Relaxed structures: Zr3GeO8

A uniaxial stress strained Zr3GeO8 along [010]. Positive strain is tensile. Indices refer to the conventional cell of the ordered crystal (Pmmm). The atoms and the rest of the lattice relaxed, so that the only stress is the imposed one.

Zr3GeO8 (Pmmm), relaxed in LAK (VASP):
{"group": "Pmmm", "cell": {"a": 3.198, "b": 6.759, "c": 6.852}, "sites": [["Ge", "1a", 0, 0, 0], ["O", "2m", 0, 0.2902, 0], ["O", "2n", 0, 0.1942, 0.5], ["O", "2s", 0.5, 0, 0.1815], ["O", "2t", 0.5, 0.5, 0.3038], ["Zr", "1d", 0.5, 0, 0.5], ["Zr", "1f", 0.5, 0.5, 0], ["Zr", "1g", 0, 0.5, 0.5]]}

Zr3GeO8 (Pmmm), +1% uniaxial strain along [010], relaxed in r2SCAN (VASP):
{"group": "Pmmm", "cell": {"a": 3.161, "b": 6.781, "c": 6.812}, "sites": [["Ge", "1a", 0, 0, 0], ["O", "2m", 0, 0.29, 0], ["O", "2n", 0, 0.1948, 0.5], ["O", "2s", 0.5, 0, 0.1816], ["O", "2t", 0.5, 0.5, 0.3037], ["Zr", "1d", 0.5, 0, 0.5], ["Zr", "1f", 0.5, 0.5, 0], ["Zr", "1g", 0, 0.5, 0.5]]}

Zr3GeO8 (Pmmm), +1% uniaxial strain along [010], relaxed in PBE (VASP):
{"group": "Pmmm", "cell": {"a": 3.176, "b": 6.845, "c": 6.869}, "sites": [["Ge", "1a", 0, 0, 0], ["O", "2m", 0, 0.2925, 0], ["O", "2n", 0, 0.1944, 0.5], ["O", "2s", 0.5, 0, 0.1826], ["O", "2t", 0.5, 0.5, 0.3041], ["Zr", "1d", 0.5, 0, 0.5], ["Zr", "1f", 0.5, 0.5, 0], ["Zr", "1g", 0, 0.5, 0.5]]}

Zr3GeO8 (Pmmm), +1% uniaxial strain along [010], relaxed in LAK (VASP):
{"group": "Pmmm", "cell": {"a": 3.186, "b": 6.826, "c": 6.857}, "sites": [["Ge", "1a", 0, 0, 0], ["O", "2m", 0, 0.2905, 0], ["O", "2n", 0, 0.1945, 0.5], ["O", "2s", 0.5, 0, 0.1812], ["O", "2t", 0.5, 0.5, 0.3039], ["Zr", "1d", 0.5, 0, 0.5], ["Zr", "1f", 0.5, 0.5, 0], ["Zr", "1g", 0, 0.5, 0.5]]}

Zr3GeO8 (Pmmm), +2% uniaxial strain along [010], relaxed in r2SCAN (VASP):
{"group": "Pmmm", "cell": {"a": 3.149, "b": 6.817, "c": 6.849}, "sites": [["Ge", "1a", 0, 0, 0], ["O", "2o", 0.5, 0.1812, 0], ["O", "2p", 0.5, 0.3037, 0.5], ["O", "2q", 0, 0, 0.2905], ["O", "2r", 0, 0.5, 0.195], ["Zr", "1d", 0.5, 0, 0.5], ["Zr", "1f", 0.5, 0.5, 0], ["Zr", "1g", 0, 0.5, 0.5]]}

Zr3GeO8 (Pmmm), +2% uniaxial strain along [010], relaxed in PBE (VASP):
{"group": "Pmmm", "cell": {"a": 3.165, "b": 6.875, "c": 6.913}, "sites": [["Ge", "1a", 0, 0, 0], ["O", "2o", 0.5, 0.1823, 0], ["O", "2p", 0.5, 0.3042, 0.5], ["O", "2q", 0, 0, 0.2931], ["O", "2r", 0, 0.5, 0.1945], ["Zr", "1d", 0.5, 0, 0.5], ["Zr", "1f", 0.5, 0.5, 0], ["Zr", "1g", 0, 0.5, 0.5]]}

Zr3GeO8 (Pmmm), +2% uniaxial strain along [010], relaxed in LAK (VASP):
{"group": "Pmmm", "cell": {"a": 3.174, "b": 6.863, "c": 6.894}, "sites": [["Ge", "1a", 0, 0, 0], ["O", "2o", 0.5, 0.1809, 0], ["O", "2p", 0.5, 0.3039, 0.5], ["O", "2q", 0, 0, 0.291], ["O", "2r", 0, 0.5, 0.1947], ["Zr", "1d", 0.5, 0, 0.5], ["Zr", "1f", 0.5, 0.5, 0], ["Zr", "1g", 0, 0.5, 0.5]]}

Zr3GeO8 (Pmmm), +3% uniaxial strain along [010], relaxed in r2SCAN (VASP):
{"group": "Pmmm", "cell": {"a": 3.139, "b": 6.823, "c": 6.916}, "sites": [["Ge", "1a", 0, 0, 0], ["O", "2o", 0.5, 0.1809, 0], ["O", "2p", 0.5, 0.3038, 0.5], ["O", "2q", 0, 0, 0.2911], ["O", "2r", 0, 0.5, 0.1951], ["Zr", "1d", 0.5, 0, 0.5], ["Zr", "1f", 0.5, 0.5, 0], ["Zr", "1g", 0, 0.5, 0.5]]}

Zr3GeO8 (Pmmm), +3% uniaxial strain along [010], relaxed in PBE (VASP):
{"group": "Pmmm", "cell": {"a": 3.154, "b": 6.881, "c": 6.981}, "sites": [["Ge", "1a", 0, 0, 0], ["O", "2o", 0.5, 0.1819, 0], ["O", "2p", 0.5, 0.3044, 0.5], ["O", "2q", 0, 0, 0.2939], ["O", "2r", 0, 0.5, 0.1946], ["Zr", "1d", 0.5, 0, 0.5], ["Zr", "1f", 0.5, 0.5, 0], ["Zr", "1g", 0, 0.5, 0.5]]}

Zr3GeO8 (Pmmm), +3% uniaxial strain along [010], relaxed in LAK (VASP):
{"group": "Pmmm", "cell": {"a": 3.163, "b": 6.868, "c": 6.961}, "sites": [["Ge", "1a", 0, 0, 0], ["O", "2o", 0.5, 0.1805, 0], ["O", "2p", 0.5, 0.3041, 0.5], ["O", "2q", 0, 0, 0.2916], ["O", "2r", 0, 0.5, 0.1948], ["Zr", "1d", 0.5, 0, 0.5], ["Zr", "1f", 0.5, 0.5, 0], ["Zr", "1g", 0, 0.5, 0.5]]}

Zr3GeO8 (Pmmm), +3% uniaxial strain along [010], other dimensions held, relaxed in r2SCAN (VASP):
{"group": "Pmmm", "cell": {"a": 3.174, "b": 6.807, "c": 6.916}, "sites": [["Ge", "1a", 0, 0, 0], ["O", "2o", 0.5, 0.181, 0], ["O", "2p", 0.5, 0.3044, 0.5], ["O", "2q", 0, 0, 0.2916], ["O", "2r", 0, 0.5, 0.1946], ["Zr", "1d", 0.5, 0, 0.5], ["Zr", "1f", 0.5, 0.5, 0], ["Zr", "1g", 0, 0.5, 0.5]]}

Zr3GeO8 (Pmmm), +3% uniaxial strain along [010], other dimensions held, relaxed in PBE (VASP):
{"group": "Pmmm", "cell": {"a": 3.189, "b": 6.863, "c": 6.981}, "sites": [["Ge", "1a", 0, 0, 0], ["O", "2o", 0.5, 0.182, 0], ["O", "2p", 0.5, 0.305, 0.5], ["O", "2q", 0, 0, 0.2945], ["O", "2r", 0, 0.5, 0.194], ["Zr", "1d", 0.5, 0, 0.5], ["Zr", "1f", 0.5, 0.5, 0], ["Zr", "1g", 0, 0.5, 0.5]]}

Zr3GeO8 (Pmmm), +3% uniaxial strain along [010], other dimensions held, relaxed in LAK (VASP):
{"group": "Pmmm", "cell": {"a": 3.198, "b": 6.852, "c": 6.961}, "sites": [["Ge", "1a", 0, 0, 0], ["O", "2o", 0.5, 0.1806, 0], ["O", "2p", 0.5, 0.3047, 0.5], ["O", "2q", 0, 0, 0.292], ["O", "2r", 0, 0.5, 0.1943], ["Zr", "1d", 0.5, 0, 0.5], ["Zr", "1f", 0.5, 0.5, 0], ["Zr", "1g", 0, 0.5, 0.5]]}
